Relaxed structures: TiAs

Biaxial strain was applied to TiAs in the (0001) plane. Positive strain is tensile. The atoms and the rest of the lattice relaxed, so that the only stress is the imposed one.

TiAs (P63/mmc), -0.8% biaxial strain in the (0001) plane, relaxed in PBEsol (GPAW):
{"group": "P6_3/mmc", "cell": {"a": 3.583, "c": 6.122}, "sites": [["As", "2c", "1/3", "2/3", 0.25], ["Ti", "2a", 0, 0, 0]]}

TiAs (P63/mmc), +0.8% biaxial strain in the (0001) plane, relaxed in PBEsol (GPAW):
{"group": "P6_3/mmc", "cell": {"a": 3.641, "c": 6.018}, "sites": [["As", "2c", "1/3", "2/3", 0.25], ["Ti", "2a", 0, 0, 0]]}

TiAs (P63/mmc), +1.6% biaxial strain in the (0001) plane, relaxed in PBEsol (GPAW):
{"group": "P6_3/mmc", "cell": {"a": 3.67, "c": 5.974}, "sites": [["As", "2c", "1/3", "2/3", 0.25], ["Ti", "2a", 0, 0, 0]]}

TiAs (P63/mmc), +1.6% biaxial strain in the (0001) plane, other dimensions held, relaxed in PBEsol (GPAW):
{"group": "P6_3/mmc", "cell": {"a": 3.67, "c": 6.067}, "sites": [["As", "2c", "1/3", "2/3", 0.25], ["Ti", "2a", 0, 0, 0]]}
